Trigonal Li2CdSnSi2 from first principles

This crystal was derived from Li2CdSnGe2 (R3m; itself made from LiInGe by substitution) by replacing Ge by Si.

Method
We optimised the atoms and lattice with plane-wave PBEsol in GPAW, keeping the symmetry. For comparison we relaxed it with the machine-learned potential MACE-MPA-0.

Computing times, on virtual CPUs of a shared server
Method | k-points | One run
PBEsol (GPAW) | 11×11×11 | 2.6 min on 8 CPUs
r2SCAN (VASP) | 11×11×11 | not given
MACE-MPA-0 | n/a | under 1 s on 1 CPU
One run is the wall time to compute the 6-atom cell from scratch, at fixed geometry with those k-points, plus any analysis of its bands, orbitals and charges, which differs between methods.

The density of states is a broadened average over interpolated bands, and can be 20% or more from the value at the Fermi level itself.

Structure
The crystal is trigonal (R3m). Its primitive cell in POSCAR format:
Li2CdSnSi2
1.0
-2.1874 -3.7887 0
2.1874 -3.7887 0
-2.1874 1.2629 7.1538
Li Si Cd Sn
2 2 1 1
Direct
0.007 0.9861 0.9791
0.4913 0.0173 0.526
0.1243 0.7514 0.627
0.6274 0.7452 0.1179
0.7543 0.4913 0.737
0.2456 0.5087 0.2631

Properties
Property | PBEsol | MACE-MPA-0
Formation energy (eV/atom) | −0.098 | −0.072
Volume per atom (Å³) | 19.76 | 20.41
Bulk modulus (GPa) | n/a | 46
Density of states at E_F (states/eV per atom) | 0.17 | n/a

It has no band gap in PBEsol.

Stability
At 0 K, MACE-MPA-0 finds no imaginary vibration in a supercell of 24 atoms.